Computed properties of BiNbS2Se2 (Pm)

The starting structure is that of PtSe2 (P-3m1), with half of the Se replaced by S and Pt replaced by equal parts of Bi and Nb in one ordered arrangement.

GPAW relaxed the cell in PBE+D3(BJ), with GPAW's PBE PAW data sets, plane waves to 500 eV, Gaussian smearing of 0.02 eV, D3(BJ) dispersion. That geometry also served for the hybrid HSE06 (VASP) and r2SCAN+rVV10 (VASP). A copy was also relaxed with the machine-learned potential PET-OMat-S+D3(BJ).

Computing times, on virtual CPUs of a shared server
Method | k-points | One run
PBE+D3(BJ) (GPAW) | 5×7×4 | 73 s on 2 CPUs
r2SCAN+rVV10 (VASP) | 5×7×4 | not given
HSE06 (VASP) | 3×4×2 | not given
PET-OMat-S+D3(BJ) | n/a | under 1 s on 1 CPU
One run is the wall time to compute the 6-atom cell from scratch, at fixed geometry with those k-points, plus any analysis of its bands, orbitals and charges, which differs between methods.

Spin-orbit coupling is left out of the properties listed below, though the crystal holds Bi. The formation energy's elemental references include the S8 molecule.

Property | PBE+D3(BJ) | HSE06 | PET-OMat-S+D3(BJ) | r2SCAN+rVV10
Band gap (eV) | 0.10 | 0.53 | n/a | 0.23
Formation energy (eV/atom) | −0.618 | n/a | −0.579 | n/a
Volume per atom (Å³) | 24.17 | n/a | 24.49 | n/a

At 0 K, PET-OMat-S+D3(BJ) finds it unstable, with imaginary vibration at the zone centre (down to 55i cm⁻¹).

data_BiNbS2Se2
_symmetry_space_group_name_H-M 'Pm'
_symmetry_Int_Tables_number 6
_cell_length_a 5.706
_cell_length_b 3.673
_cell_length_c 6.923
_cell_angle_alpha 90
_cell_angle_beta 91.8
_cell_angle_gamma 90
loop_
_atom_site_label
_atom_site_fract_x
_atom_site_fract_y
_atom_site_fract_z
S1 0.7525 0 0.6427
S2 0.7255 0.5 0.2099
Se1 0.2845 0.5 0.8006
Se2 0.257 0 0.3639
Nb1 0.9533 0.5 0.4841
Bi1 0.0272 0 0.9988

Nb has 3 S at 2.27 to 2.44 and 3 Se at 2.68 to 2.85 Å; Bi has 3 S at 2.88 to 2.94 and 3 Se at 2.75 to 2.81 Å.